Relaxed structures: B2CO

In B2CO at 5 GPa, every O atom was replaced by Se or Te. Each began in the structure of B2CO, and the atoms and the lattice relaxed at 5 GPa within its symmetry.

B2CSe (I-42d), at 5 GPa, relaxed in r2SCAN:
{"group": "I-42d", "cell": {"a": 4.285, "c": 8.377}, "sites": [["B", "8d", 0.165, 0.75, 0.125], ["C", "4a", 0, 0, 0], ["Se", "4b", 0, 0, 0.5]]}

B2CSe (I-42d), at 5 GPa, relaxed in PBEsol:
{"group": "I-42d", "cell": {"a": 4.263, "c": 8.344}, "sites": [["B", "8d", 0.1644, 0.75, 0.125], ["C", "4a", 0, 0, 0], ["Se", "4b", 0, 0, 0.5]]}

B2CTe (I-42d), at 5 GPa, relaxed in r2SCAN:
{"group": "I-42d", "cell": {"a": 4.542, "c": 8.693}, "sites": [["B", "8d", 0.1384, 0.75, 0.125], ["C", "4a", 0, 0, 0], ["Te", "4b", 0, 0, 0.5]]}

B2CTe (I-42d), at 5 GPa, relaxed in PBEsol:
{"group": "I-42d", "cell": {"a": 4.515, "c": 8.63}, "sites": [["B", "8d", 0.1354, 0.75, 0.125], ["C", "4a", 0, 0, 0], ["Te", "4b", 0, 0, 0.5]]}
